Relaxed structures: HfAs

Biaxial strain was applied to HfAs in the (0001) plane. Positive strain is tensile. The atoms and the rest of the lattice relaxed, so that the only stress is the imposed one.

HfAs (P63/mmc), relaxed in r2SCAN (VASP):
{"group": "P6_3/mmc", "cell": {"a": 3.787, "c": 12.673}, "sites": [["As", "2a", 0, 0, 0], ["As", "2c", "1/3", "2/3", 0.25], ["Hf", "4f", "1/3", "2/3", 0.6171]]}

HfAs (P63/mmc), relaxed in LDA (Quantum ESPRESSO):
{"group": "P6_3/mmc", "cell": {"a": 3.727, "c": 12.558}, "sites": [["As", "2a", 0, 0, 0], ["As", "2c", "1/3", "2/3", 0.25], ["Hf", "4f", "1/3", "2/3", 0.6169]]}

HfAs (P63/mmc), relaxed in SCAN (VASP):
{"group": "P6_3/mmc", "cell": {"a": 3.762, "c": 12.611}, "sites": [["As", "2a", 0, 0, 0], ["As", "2c", "1/3", "2/3", 0.25], ["Hf", "4f", "1/3", "2/3", 0.6169]]}

HfAs (P63/mmc), +1% biaxial strain in the (0001) plane, relaxed in r2SCAN (VASP):
{"group": "P6_3/mmc", "cell": {"a": 3.825, "c": 12.555}, "sites": [["As", "2a", 0, 0, 0], ["As", "2c", "1/3", "2/3", 0.25], ["Hf", "4f", "1/3", "2/3", 0.6168]]}

HfAs (P63/mmc), +1% biaxial strain in the (0001) plane, relaxed in PBEsol (GPAW):
{"group": "P6_3/mmc", "cell": {"a": 3.795, "c": 12.547}, "sites": [["As", "2a", 0, 0, 0], ["As", "2c", "1/3", "2/3", 0.25], ["Hf", "4f", "1/3", "2/3", 0.6167]]}

HfAs (P63/mmc), +1% biaxial strain in the (0001) plane, relaxed in LDA (Quantum ESPRESSO):
{"group": "P6_3/mmc", "cell": {"a": 3.764, "c": 12.432}, "sites": [["As", "2a", 0, 0, 0], ["As", "2c", "1/3", "2/3", 0.25], ["Hf", "4f", "1/3", "2/3", 0.6166]]}

HfAs (P63/mmc), +2% biaxial strain in the (0001) plane, relaxed in r2SCAN (VASP):
{"group": "P6_3/mmc", "cell": {"a": 3.863, "c": 12.44}, "sites": [["As", "2a", 0, 0, 0], ["As", "2c", "1/3", "2/3", 0.25], ["Hf", "4f", "1/3", "2/3", 0.6166]]}

HfAs (P63/mmc), +2% biaxial strain in the (0001) plane, relaxed in PBEsol (GPAW):
{"group": "P6_3/mmc", "cell": {"a": 3.832, "c": 12.424}, "sites": [["As", "2a", 0, 0, 0], ["As", "2c", "1/3", "2/3", 0.25], ["Hf", "4f", "1/3", "2/3", 0.6164]]}

HfAs (P63/mmc), +2% biaxial strain in the (0001) plane, relaxed in LDA (Quantum ESPRESSO):
{"group": "P6_3/mmc", "cell": {"a": 3.802, "c": 12.312}, "sites": [["As", "2a", 0, 0, 0], ["As", "2c", "1/3", "2/3", 0.25], ["Hf", "4f", "1/3", "2/3", 0.6164]]}

HfAs (P63/mmc), +3% biaxial strain in the (0001) plane, relaxed in r2SCAN (VASP):
{"group": "P6_3/mmc", "cell": {"a": 3.901, "c": 12.331}, "sites": [["As", "2a", 0, 0, 0], ["As", "2c", "1/3", "2/3", 0.25], ["Hf", "4f", "1/3", "2/3", 0.6164]]}

HfAs (P63/mmc), +3% biaxial strain in the (0001) plane, relaxed in PBEsol (GPAW):
{"group": "P6_3/mmc", "cell": {"a": 3.87, "c": 12.305}, "sites": [["As", "2a", 0, 0, 0], ["As", "2c", "1/3", "2/3", 0.25], ["Hf", "4f", "1/3", "2/3", 0.6162]]}

HfAs (P63/mmc), +3% biaxial strain in the (0001) plane, relaxed in LDA (Quantum ESPRESSO):
{"group": "P6_3/mmc", "cell": {"a": 3.839, "c": 12.195}, "sites": [["As", "2a", 0, 0, 0], ["As", "2c", "1/3", "2/3", 0.25], ["Hf", "4f", "1/3", "2/3", 0.6161]]}

HfAs (P63/mmc), +3% biaxial strain in the (0001) plane, relaxed in SCAN (VASP):
{"group": "P6_3/mmc", "cell": {"a": 3.875, "c": 12.263}, "sites": [["As", "2a", 0, 0, 0], ["As", "2c", "1/3", "2/3", 0.25], ["Hf", "4f", "1/3", "2/3", 0.6163]]}

HfAs (P63/mmc), +3% biaxial strain in the (0001) plane, other dimensions held, relaxed in r2SCAN (VASP):
{"group": "P6_3/mmc", "cell": {"a": 3.901, "c": 12.675}, "sites": [["As", "2a", 0, 0, 0], ["As", "2c", "1/3", "2/3", 0.25], ["Hf", "4f", "1/3", "2/3", 0.6167]]}

HfAs (P63/mmc), +3% biaxial strain in the (0001) plane, other dimensions held, relaxed in PBEsol (GPAW):
{"group": "P6_3/mmc", "cell": {"a": 3.87, "c": 12.673}, "sites": [["As", "2a", 0, 0, 0], ["As", "2c", "1/3", "2/3", 0.25], ["Hf", "4f", "1/3", "2/3", 0.6165]]}

HfAs (P63/mmc), +3% biaxial strain in the (0001) plane, other dimensions held, relaxed in LDA (Quantum ESPRESSO):
{"group": "P6_3/mmc", "cell": {"a": 3.839, "c": 12.558}, "sites": [["As", "2a", 0, 0, 0], ["As", "2c", "1/3", "2/3", 0.25], ["Hf", "4f", "1/3", "2/3", 0.6164]]}
